Relaxed structures: Na2Bi2Se3S

In Na2Bi2Se3S, every Na atom was replaced by Li or Ag. Each began in the structure of Na2Bi2Se3S, and the atoms and the lattice relaxed within its symmetry.

Na2Bi2Se3S (Imm2), unstable to distortion according to a learned potential, relaxed in PBE (GPAW):
{"group": "Imm2", "cell": {"a": 5.853, "b": 5.905, "c": 12.197}, "sites": [["Bi", "2a", 0, 0, 0.5068], ["Bi", "2b", 0, 0.5, 0.2507], ["Na", "2a", 0, 0, 0.9913], ["Na", "2b", 0, 0.5, 0.7491], ["S", "2a", 0, 0, 0.7375], ["Se", "2a", 0, 0, 0.2627], ["Se", "2b", 0, 0.5, 0.0103], ["Se", "2b", 0, 0.5, 0.4917]]}

Li2Bi2Se3S (Imm2), relaxed in PBE (GPAW):
{"group": "Imm2", "cell": {"a": 5.722, "b": 5.816, "c": 11.594}, "sites": [["Bi", "2a", 0, 0, 0.5055], ["Bi", "2b", 0, 0.5, 0.2528], ["Li", "2a", 0, 0, 0.982], ["Li", "2b", 0, 0.5, 0.7523], ["S", "2a", 0, 0, 0.7516], ["Se", "2a", 0, 0, 0.2524], ["Se", "2b", 0, 0.5, 0.5051], ["Se", "2b", 0, 0.5, 0.9983]]}

Ag2Bi2Se3S (Imm2), unstable to distortion according to a learned potential, relaxed in PBE (GPAW):
{"group": "Imm2", "cell": {"a": 5.748, "b": 5.861, "c": 11.771}, "sites": [["Ag", "2a", 0, 0, 0.9946], ["Ag", "2b", 0, 0.5, 0.7508], ["Bi", "2a", 0, 0, 0.507], ["Bi", "2b", 0, 0.5, 0.2516], ["S", "2a", 0, 0, 0.745], ["Se", "2a", 0, 0, 0.2507], ["Se", "2b", 0, 0.5, 0.5017], ["Se", "2b", 0, 0.5, 0.9986]]}

Ag2Bi2Se3S (Imm2), held on the lattice of Na2Bi2Se3S, relaxed in LDA (VASP):
{"group": "Imm2", "cell": {"a": 5.728, "b": 5.78, "c": 11.78}, "sites": [["Ag", "2a", 0, 0, 0.0061], ["Ag", "2b", 0, 0.5, 0.7546], ["Bi", "2a", 0, 0, 0.5085], ["Bi", "2b", 0, 0.5, 0.2521], ["S", "2a", 0, 0, 0.741], ["Se", "2a", 0, 0, 0.2458], ["Se", "2b", 0, 0.5, 0.4986], ["Se", "2b", 0, 0.5, 0.9934]]}

Ag2Bi2Se3S (Imm2), held on the lattice of Na2Bi2Se3S, relaxed in PBE (GPAW):
{"group": "Imm2", "cell": {"a": 5.853, "b": 5.904, "c": 12.2}, "sites": [["Ag", "2a", 0, 0, 0.0181], ["Ag", "2b", 0, 0.5, 0.7651], ["Bi", "2a", 0, 0, 0.5084], ["Bi", "2b", 0, 0.5, 0.2508], ["S", "2a", 0, 0, 0.729], ["Se", "2a", 0, 0, 0.2476], ["Se", "2b", 0, 0.5, 0.4852], ["Se", "2b", 0, 0.5, 0.9959]]}
